Monoclinic Cs2Mg2Cl3I3 from first principles

Cs2Mg2Cl3I3 was modelled from Cs2Mg2Br3I3 (Pm; itself made from CsMgBr3 by substitution) by replacing Br by Cl.

We optimised the atoms and lattice with plane-wave PBEsol in VASP, keeping the symmetry. We then ran the hybrid PBE0@PBE (GPAW) and r2SCAN (VASP) on the result. For comparison we relaxed it with the machine-learned potential MACE-MPA-0.

Computing times, on virtual CPUs of a shared server
Method | k-points | One run
PBEsol (VASP) | 4×4×4 | not given
r2SCAN (VASP) | 4×4×4 | not given
PBE0@PBE (GPAW) | 2×2×2 | 1.8 min on 2 CPUs
MACE-MPA-0 | n/a | 1 s on 1 CPU
One run is the wall time to compute the 10-atom cell from scratch, at fixed geometry with those k-points, plus any analysis of its bands, orbitals and charges, which differs between methods.

Spin-orbit coupling is left out of the properties listed below, though the crystal holds I. The formation energy's elemental references include the I2 molecule.

The crystal is monoclinic (Pm). Its primitive cell in POSCAR format:
Cs2Mg2Cl3I3
1.0
7.9983 0 -0.0181
0 6.5361 0
-4.0162 0 6.6476
Mg Cl I Cs
2 3 3 2
Direct
0.0134 0.2559 0.0072
0.0134 0.7441 0.0072
0.2918 0.5 0.1619
0.8512 0.5 0.7278
0.165 0 0.2771
0.1531 0 0.7968
0.6625 0 0.8218
0.8491 0.5 0.2087
0.6417 0 0.3155
0.3588 0.5 0.6759

Mg has 3 Cl at 2.45 to 2.48 and 3 I at 2.92 to 2.98 Å.

At 0 K, MACE-MPA-0 finds almost no stiffness against one strain.

Property | Method and value
Band gap (eV) | PBEsol gives 3.72, PBE0@PBE gives 5.58, r2SCAN gives 4.55
Formation energy (eV/atom) | PBEsol gives −1.736, MACE-MPA-0 gives −1.746
Volume per atom (Å³) | PBEsol gives 34.70, MACE-MPA-0 gives 37.67
Harmonic-mean electron mass (m_e) | PBEsol gives 0.314
Harmonic-mean hole mass (m_e) | PBEsol gives 0.74

In PBEsol the gap is direct; the valence edge is mainly I p; the conduction edge is mainly I s, Mg s and Cl s.